Computed properties of In2PbI3Cl3 (P1)

This crystal was modelled from In2PbBr6 (R3) by replacing Br by I, then replacing 50% of the I by Cl in an ordered pattern.

How was it computed?
Structure relaxed by PBEsol in our DFT code. Also run on that structure: the hybrid HSE06 (VASP) and TASK (VASP).

Computing times, on virtual CPUs of a shared AMD EPYC server
Method | k-points | One run
PBEsol (our DFT code) | 4×4×4 | 80 s on 1 CPU
TASK (VASP) | 4×4×4 | not given
HSE06 (VASP) | 2×2×2 | not given
DSH (our DFT code) | 2×2×2 | 78 s on 1 CPU
One run is the wall time to compute the 9-atom cell from scratch, at fixed geometry with those k-points, plus any analysis of its bands, orbitals and charges, which differs between methods. One run of DSH (our DFT code) leaves out the run for its permittivity.

Spin-orbit coupling is left out of the properties listed below, though the crystal holds I and Pb. The formation energy's elemental references include the I2 molecule. TASK is a meta-GGA for band gaps, whose exchange depends strongly on the kinetic energy density, with LDA correlation.

Where are the atoms?
The crystal is triclinic (P1). Its primitive cell in extended XYZ format, in Å:
9
Lattice="4.0075 2.0741 6.4632 -3.8982 1.9053 6.4551 -0.0702 -4.1035 6.5095" pbc="T T T"
Cl 1.045 1.949 7.904
Cl -2.021 0.032 14.023
Cl -2.133 -2.407 10.97
I -2.364 -0.535 7.44
I -1.53 2.39 10.896
I 3.202 0.287 10.653
In 0.016 -0.163 15.56
In 0.11 -0.416 9.746
Pb -0.129 -3.85 6.48

What does the calculation predict?
Band gap (eV): PBEsol gives 1.34, HSE06 gives 2.14, TASK gives 2.27
Formation energy (eV/atom): PBEsol gives −0.871
Volume per atom (Å³): PBEsol gives 34.64
Mean static permittivity: PBEsol gives 15.0
Bulk modulus (GPa): PBEsol gives 9

In PBEsol the gap is indirect; the valence edge is mainly I p and In s; the conduction edge is mainly In s and I p. r2SCAN in our DFT code has no result, as its relaxation didn't settle in 14 steps. The machine-learned potential PET-OMat-S has no result, as it relaxes the crystal to another structure.

What is known of its stability?
At 0 K, PBEsol finds no imaginary vibration at the zone centre. Its PBEsol energy of mixing from In2PbI6 and In2PbCl6 in the R3 structure is +21 meV/atom.